Relaxed structures: MoSCl3

In MoSCl3, one S atom in 8 was replaced by P or As. All runs used one cell of 40 atoms, in which the atoms and the lattice relaxed.

P substituting for S in MoSCl3 (P-1), 1 in 8, spin-polarized, relaxed in r2SCAN+D3(BJ):
40
Lattice="8.2241 -3.2554 0.0368 0.2067 3.2169 9.0514 -8.1481 -9.5701 -0.0529" pbc="T T T"
Cl 0.793 -1.378 0.25
Cl 0.847 -7.778 0.274
Cl -5.879 -8.178 1.038
Mo -1.408 -7.096 1.032
Cl 2.289 -4.93 0.998
Mo 6.757 -3.939 1.058
Cl -3.396 -5.822 1.542
Cl 4.784 -2.651 1.568
S -2.877 -8.829 1.901
S 5.276 -5.689 1.889
S -1.092 -2.445 2.616
S -1.014 -8.839 2.653
Cl -0.472 -5.816 2.958
Cl 7.669 -2.689 3.026
Cl 2.025 -8.225 3.479
Mo -2.464 -7.068 3.493
Mo 5.67 -3.953 3.509
Cl 1.992 -1.706 3.453
Cl 3.388 -4.586 4.231
Cl -4.718 -7.748 4.287
Cl -3.149 -5.002 4.73
Cl 5.013 -1.911 4.808
Mo -5.401 -5.685 5.533
Mo 2.713 -2.498 5.507
Cl -1.666 -7.772 5.589
Cl -1.837 -1.496 5.558
Cl -7.395 -6.932 6.053
Cl 0.768 -3.774 6.073
S 1.379 -7.171 6.428
S 1.29 -0.769 6.398
S -4.98 -3.941 7.143
P 3.222 -0.776 7.13
Cl 3.613 -3.793 7.42
Cl -4.483 -6.955 7.474
Mo -6.459 -5.679 7.992
Cl -1.986 -4.627 7.997
Mo 1.671 -2.485 7.992
Cl 6.22 -1.487 8.016
Cl -0.488 -8.239 8.814
Cl -0.563 -1.818 8.8

P substituting for S in MoSCl3 (P-1), 1 in 8, spin-polarized, relaxed in rVV10:
40
Lattice="8.2326 -3.2274 -0.0323 0.1297 3.1868 9.0843 -8.1733 -9.5301 0.0344" pbc="T T T"
Cl 0.807 -1.399 0.248
Cl 0.842 -7.781 0.279
Mo -1.435 -7.068 1.045
Cl 2.286 -4.907 1.038
Mo 6.755 -3.911 1
Cl -5.9 -8.12 1.136
Cl 4.751 -2.613 1.509
Cl -3.449 -5.773 1.559
S -2.931 -8.822 1.927
S 5.258 -5.684 1.854
S -1.033 -8.833 2.688
S -1.082 -2.461 2.656
Cl -0.491 -5.767 3.001
Cl 7.673 -2.631 2.993
Cl 1.931 -1.696 3.425
Cl 1.954 -8.179 3.453
Mo -2.508 -7.04 3.542
Mo 5.654 -3.92 3.49
Cl 3.356 -4.598 4.227
Cl -4.781 -7.756 4.35
Cl -3.208 -4.95 4.785
Cl 4.981 -1.848 4.777
Mo 2.667 -2.489 5.512
Mo -5.479 -5.67 5.602
Cl -1.862 -1.491 5.634
Cl -1.708 -7.747 5.665
Cl -7.495 -6.94 6.13
Cl 0.685 -3.777 6.086
S 1.283 -7.107 6.444
S 1.229 -0.732 6.425
S -5.048 -3.906 7.233
P 3.194 -0.762 7.175
Cl 3.569 -3.809 7.458
Cl -4.548 -6.959 7.573
Cl -2.089 -4.631 8.014
Mo 1.603 -2.481 8.032
Cl 6.148 -1.517 7.968
Mo -6.551 -5.666 8.099
Cl -0.655 -1.794 8.833
Cl -0.596 -8.178 8.859

As substituting for S in MoSCl3 (P-1), 1 in 8, spin-polarized, relaxed in r2SCAN+D3(BJ):
40
Lattice="8.2395 -3.3099 0.0168 0.1868 3.2769 9.0674 -8.0936 -9.5537 -0.1048" pbc="T T T"
Cl 0.854 -7.815 0.225
Cl 0.789 -1.374 0.253
Cl -5.833 -8.145 0.971
Mo -1.381 -7.092 1
Cl 2.358 -5.011 0.974
Mo 6.774 -3.984 1.048
Cl -3.357 -5.802 1.513
Cl 4.808 -2.688 1.555
S -2.863 -8.822 1.869
S 5.293 -5.735 1.88
S -1 -8.837 2.624
S -1.089 -2.434 2.626
Cl -0.435 -5.826 2.937
Cl 7.694 -2.739 3.012
Cl 2.077 -8.231 3.409
Cl 2.053 -1.676 3.429
Mo -2.442 -7.059 3.459
Mo 5.688 -3.997 3.497
Cl -4.709 -7.705 4.247
Cl 3.393 -4.587 4.203
Cl -3.109 -4.984 4.698
Cl 5.061 -1.951 4.799
Mo -5.377 -5.63 5.488
Mo 2.745 -2.481 5.486
Cl -1.665 -7.783 5.56
Cl -1.858 -1.508 5.562
Cl -7.367 -6.877 6.019
Cl 0.788 -3.756 6.031
S 1.412 -7.17 6.345
S 1.284 -0.78 6.359
S -4.962 -3.865 7.078
As 3.341 -0.65 7.12
Cl -4.45 -6.872 7.444
Cl 3.629 -3.794 7.391
Mo -6.433 -5.603 7.948
Cl -1.994 -4.541 7.979
Mo 1.698 -2.474 7.967
Cl 6.208 -1.48 8.016
Cl -0.443 -8.213 8.758
Cl -0.523 -1.762 8.807

As substituting for S in MoSCl3 (P-1), 1 in 8, spin-polarized, relaxed in rVV10:
40
Lattice="8.2292 -3.2443 -0.0428 0.1252 3.2226 9.1 -8.1557 -9.5457 0.0054" pbc="T T T"
Cl 0.824 -7.811 0.246
Cl 0.812 -1.39 0.251
Mo -1.44 -7.072 1.023
Cl 2.313 -4.981 1.045
Mo 6.761 -3.929 1
Cl -5.899 -8.105 1.091
Cl -3.449 -5.77 1.541
Cl 4.752 -2.637 1.503
S -2.946 -8.828 1.898
S 5.274 -5.711 1.856
S -1.048 -8.844 2.662
S -1.06 -2.461 2.663
Cl -0.494 -5.785 2.991
Cl 7.679 -2.647 2.983
Cl 1.95 -8.187 3.415
Cl 1.967 -1.671 3.422
Mo -2.52 -7.048 3.518
Mo 5.663 -3.943 3.489
Cl 3.358 -4.594 4.217
Cl -4.796 -7.747 4.327
Cl -3.205 -4.955 4.767
Cl 5.012 -1.869 4.771
Mo 2.69 -2.472 5.514
Cl -1.733 -7.777 5.644
Mo -5.484 -5.654 5.576
Cl -1.866 -1.513 5.639
Cl -7.488 -6.935 6.119
Cl 0.703 -3.767 6.076
S 1.261 -7.112 6.398
S 1.214 -0.75 6.417
S -5.064 -3.869 7.191
As 3.324 -0.649 7.211
Cl 3.575 -3.811 7.453
Cl -4.532 -6.91 7.561
Cl -2.105 -4.575 8.002
Mo 1.618 -2.474 8.034
Cl 6.143 -1.518 7.976
Mo -6.551 -5.636 8.076
Cl -0.603 -8.178 8.831
Cl -0.636 -1.762 8.853
